Relaxed structures: PbHgSTe

In PbHgSTe, one Hg atom in 8 was replaced by Li or Zn. All runs used one cell of 32 atoms, in which the atoms and the lattice relaxed.

PbHgSTe (R3m), relaxed in LDA (VASP):
{"group": "R3m", "cell": {"a": 4.751, "c": 18.329}, "sites": [["Hg", "3a", 0, 0, 0.005], ["Pb", "3a", 0, 0, 0.4658], ["S", "3a", 0, 0, 0.1477], ["Te", "3a", 0, 0, 0.6315]]}

Li substituting for Hg in PbHgSTe (R3m), 1 in 8, relaxed in LDA (VASP):
{"group": "R3m", "cell": {"a": 9.458, "c": 36.983}, "sites": [["Hg", "3a", 0, 0, 0.9989], ["Hg", "9b", 0.0089, 0.5045, 0.9986], ["Hg", "9b", 0.018, 0.509, 0.4996], ["Li", "3a", 0, 0, 0.4924], ["Pb", "3a", 0, 0, 0.2591], ["Pb", "3a", 0, 0, 0.7615], ["Pb", "9b", 0.0001, 0.5001, 0.2642], ["Pb", "9b", 0.1676, 0.3351, 0.1027], ["S", "3a", 0, 0, 0.4287], ["S", "3a", 0, 0, 0.9287], ["S", "9b", 0.0012, 0.5006, 0.9279], ["S", "9b", 0.1667, 0.3334, 0.7612], ["Te", "3a", 0, 0, 0.1783], ["Te", "3a", 0, 0, 0.6805], ["Te", "9b", 0.0015, 0.5007, 0.6868], ["Te", "9b", 0.0123, 0.5061, 0.183]]}

Zn substituting for Hg in PbHgSTe (R3m), 1 in 8, relaxed in LDA (VASP):
{"group": "R3m", "cell": {"a": 9.474, "c": 36.366}, "sites": [["Hg", "3a", 0, 0, 0.0024], ["Hg", "9b", 0.1677, 0.3354, 0.3355], ["Hg", "9b", 0.1698, 0.3396, 0.8352], ["Pb", "3a", 0, 0, 0.2333], ["Pb", "3a", 0, 0, 0.734], ["Pb", "9b", 0.167, 0.334, 0.0668], ["Pb", "9b", 0.1687, 0.3373, 0.5643], ["S", "3a", 0, 0, 0.0744], ["S", "3a", 0, 0, 0.5695], ["S", "9b", 0.1667, 0.3335, 0.4074], ["S", "9b", 0.1668, 0.3336, 0.9078], ["Te", "3a", 0, 0, 0.3166], ["Te", "3a", 0, 0, 0.8174], ["Te", "9b", 0.0001, 0.5, 0.3147], ["Te", "9b", 0.1747, 0.3494, 0.1504], ["Zn", "3a", 0, 0, 0.5062]]}

Zn substituting for Hg in PbHgSTe (R3m), 1 in 8, relaxed in r2SCAN (VASP):
{"group": "R3m", "cell": {"a": 9.678, "c": 38.05}, "sites": [["Hg", "3a", 0, 0, 0.9974], ["Hg", "9b", 0.0001, 0.5, 0.998], ["Hg", "9b", 0.0035, 0.5018, 0.4981], ["Pb", "3a", 0, 0, 0.2646], ["Pb", "3a", 0, 0, 0.765], ["Pb", "9b", 0.0009, 0.5004, 0.2635], ["Pb", "9b", 0.0033, 0.5017, 0.7658], ["S", "3a", 0, 0, 0.4328], ["S", "3a", 0, 0, 0.9279], ["S", "9b", 0.0004, 0.5002, 0.9288], ["S", "9b", 0.0006, 0.5003, 0.4284], ["Te", "3a", 0, 0, 0.1839], ["Te", "3a", 0, 0, 0.6844], ["Te", "9b", 0.0157, 0.5079, 0.1826], ["Te", "9b", 0.1668, 0.3337, 0.0183], ["Zn", "3a", 0, 0, 0.4936]]}
